Relaxed structures: Mg2ZnS2Se

In Mg2ZnS2Se, a fraction x of the Se atoms was replaced by Te. Every composition used one cell of 12 atoms with 2 of these sites, and the atoms and the lattice relaxed.

Mg2ZnS2Se (Cmc21), relaxed in PBEsol (VASP):
{"group": "Cmc2_1", "cell": {"a": 11.945, "b": 6.953, "c": 6.508}, "sites": [["Mg", "8b", 0.1706, 0.1627, 0.4999], ["S", "8b", 0.1625, 0.1693, 0.1235], ["Se", "4a", 0, 0.3435, 0.6401], ["Zn", "4a", 0, 0.3248, 0.0158]]}

Mg2ZnS2Se (Cmc21), relaxed in vdW-DF2 (SIESTA):
{"group": "Cmc2_1", "cell": {"a": 12.329, "b": 7.154, "c": 6.744}, "sites": [["Mg", "8b", 0.1715, 0.1622, 0.4991], ["S", "8b", 0.1661, 0.166, 0.1272], ["Se", "4a", 0, 0.3364, 0.6345], ["Zn", "4a", 0, 0.3223, 0.0156]]}

Mg4Zn2S4TeSe (Cm), relaxed in vdW-DF2 (SIESTA):
{"group": "Cm", "cell": {"a": 7.264, "b": 12.474, "c": 6.853, "beta": 90.07}, "sites": [["Mg", "4b", 0.1622, 0.1714, 0.5027], ["Mg", "4b", 0.3477, 0.3186, 0.0077], ["S", "4b", 0.1648, 0.1663, 0.8716], ["S", "4b", 0.3369, 0.3311, 0.3727], ["Se", "2a", 0.3316, 0, 0.3647], ["Te", "2a", 0.1618, 0.5, 0.8645], ["Zn", "2a", 0.1781, 0.5, 0.4667], ["Zn", "2a", 0.3052, 0, 0.9895]]}

Mg2ZnS2Te (Cmc21), relaxed in PBEsol (VASP):
{"group": "Cmc2_1", "cell": {"a": 12.147, "b": 7.141, "c": 6.733}, "sites": [["Mg", "8b", 0.1809, 0.1526, 0.4892], ["S", "8b", 0.1652, 0.165, 0.1253], ["Te", "4a", 0, 0.3406, 0.6428], ["Zn", "4a", 0, 0.3072, 0.0308]]}

Mg2ZnS2Te (Cmc21), relaxed in vdW-DF2 (SIESTA):
{"group": "Cmc2_1", "cell": {"a": 12.632, "b": 7.36, "c": 6.958}, "sites": [["Mg", "8b", 0.1812, 0.1525, 0.4904], ["S", "8b", 0.1691, 0.1625, 0.1282], ["Te", "4a", 0, 0.3336, 0.6363], ["Zn", "4a", 0, 0.3046, 0.029]]}
